Relaxed structures: Ta3VC4

The V and Ta atoms of Ta3VC4 were arranged in different patterns on the sites that they share. All patterns used one cell of 16 atoms with 8 of these sites, and the atoms and the lattice relaxed.

Ta3VC4 (C2/m), C2/m order, relaxed in PBEsol (GPAW):
{"group": "C2/m", "cell": {"a": 10.243, "b": 3.1, "c": 5.375, "beta": 99.96}, "sites": [["C", "4i", 0.1212, 0, 0.8788], ["C", "4i", 0.1239, 0.5, 0.3697], ["Ta", "2c", 0, 0, 0.5], ["Ta", "4i", 0.2483, 0, 0.2452], ["V", "2b", 0, 0.5, 0]]}

Ta3VC4 (C2/m), R-3m order, relaxed in PBEsol (GPAW):
{"group": "C2/m", "cell": {"a": 5.378, "b": 3.101, "c": 10.198, "beta": 100.11}, "sites": [["C", "4i", 0.1235, 0.5, 0.8704], ["C", "4i", 0.1283, 0, 0.385], ["Ta", "2a", 0, 0, 0], ["Ta", "4i", 0.247, 0, 0.7409], ["V", "2d", 0, 0.5, 0.5]]}
